Relaxed structures: ZnS

In ZnS, one S atom in 16 was replaced by Si, Te or Bi. All runs used one cell of 32 atoms, in which the atoms and the lattice relaxed.

ZnS (F-43m), relaxed in AM05 (VASP):
{"group": "F-43m", "cell": {"a": 5.372}, "sites": [["S", "4d", 0.25, 0.25, 0.75], ["Zn", "4a", 0, 0, 0]]}

ZnS (F-43m), relaxed in BEEF-vdW (VASP):
{"group": "F-43m", "cell": {"a": 5.471}, "sites": [["S", "4d", 0.25, 0.25, 0.75], ["Zn", "4a", 0, 0, 0]]}

Si substituting for S in ZnS (F-43m), 1 in 16, spin-polarized, relaxed in r2SCAN (our DFT code):
{"group": "I-43m", "cell": {"a": 10.816}, "sites": [["S", "6b", 0, 0, 0.5], ["S", "24g", 0, 0.2516, 0.7484], ["Si", "2a", 0, 0, 0], ["Zn", "8c", 0.1281, 0.1281, 0.8719], ["Zn", "24g", 0.1241, 0.1241, 0.3744]]}

Si substituting for S in ZnS (F-43m), 1 in 16, spin-polarized, relaxed in PBEsol (our DFT code):
{"group": "I-43m", "cell": {"a": 10.749}, "sites": [["S", "6b", 0, 0, 0.5], ["S", "24g", 0, 0.2516, 0.7484], ["Si", "2a", 0, 0, 0], ["Zn", "8c", 0.1281, 0.1281, 0.8719], ["Zn", "24g", 0.1241, 0.1241, 0.3744]]}

Si substituting for S in ZnS (F-43m), 1 in 16, spin-polarized, relaxed in BEEF-vdW (VASP):
{"group": "I-43m", "cell": {"a": 10.986}, "sites": [["S", "6b", 0, 0, 0.5], ["S", "24g", 0.0003, 0.2516, 0.2516], ["Si", "2a", 0, 0, 0], ["Zn", "8c", 0.1279, 0.1279, 0.8721], ["Zn", "24g", 0.1243, 0.1243, 0.3747]]}

Te substituting for S in ZnS (F-43m), 1 in 16, relaxed in r2SCAN (our DFT code):
{"group": "I-43m", "cell": {"a": 10.868}, "sites": [["S", "6b", 0, 0, 0.5], ["S", "24g", 0, 0.2534, 0.2534], ["Te", "2a", 0, 0, 0], ["Zn", "8c", 0.1363, 0.1363, 0.8637], ["Zn", "24g", 0.1231, 0.1231, 0.3746]]}

Te substituting for S in ZnS (F-43m), 1 in 16, relaxed in PBEsol (our DFT code):
{"group": "I-43m", "cell": {"a": 10.8}, "sites": [["S", "6b", 0, 0, 0.5], ["S", "24g", 0.0001, 0.2534, 0.2534], ["Te", "2a", 0, 0, 0], ["Zn", "8c", 0.1364, 0.1364, 0.8636], ["Zn", "24g", 0.1231, 0.1231, 0.3746]]}

Te substituting for S in ZnS (F-43m), 1 in 16, relaxed in BEEF-vdW (VASP):
{"group": "I-43m", "cell": {"a": 11.035}, "sites": [["S", "6b", 0, 0, 0.5], ["S", "24g", 0.0001, 0.2533, 0.2533], ["Te", "2a", 0, 0, 0], ["Zn", "8c", 0.136, 0.136, 0.864], ["Zn", "24g", 0.1233, 0.1233, 0.3749]]}

Bi substituting for S in ZnS (F-43m), 1 in 16, relaxed in r2SCAN (our DFT code):
{"group": "I-43m", "cell": {"a": 10.889}, "sites": [["Bi", "2a", 0, 0, 0], ["S", "6b", 0, 0, 0.5], ["S", "24g", 0.0002, 0.2542, 0.2542], ["Zn", "8c", 0.1379, 0.1379, 0.8621], ["Zn", "24g", 0.1227, 0.1227, 0.3743]]}

Bi substituting for S in ZnS (F-43m), 1 in 16, relaxed in PBEsol (our DFT code):
{"group": "I-43m", "cell": {"a": 10.82}, "sites": [["Bi", "2a", 0, 0, 0], ["S", "6b", 0, 0, 0.5], ["S", "24g", 0.0003, 0.2542, 0.2542], ["Zn", "8c", 0.1382, 0.1382, 0.8618], ["Zn", "24g", 0.1227, 0.1227, 0.3743]]}

Bi substituting for S in ZnS (F-43m), 1 in 16, relaxed in AM05 (VASP):
{"group": "I-43m", "cell": {"a": 10.853}, "sites": [["Bi", "2a", 0, 0, 0], ["S", "6b", 0, 0, 0.5], ["S", "24g", 0.0003, 0.2541, 0.2541], ["Zn", "8c", 0.1381, 0.1381, 0.8619], ["Zn", "24g", 0.1228, 0.1228, 0.3745]]}

Bi substituting for S in ZnS (F-43m), 1 in 16, relaxed in BEEF-vdW (VASP):
{"group": "I-43m", "cell": {"a": 11.067}, "sites": [["Bi", "2a", 0, 0, 0], ["S", "6b", 0, 0, 0.5], ["S", "24g", 0.0004, 0.2543, 0.2543], ["Zn", "8c", 0.1381, 0.1381, 0.8619], ["Zn", "24g", 0.1229, 0.1229, 0.3748]]}
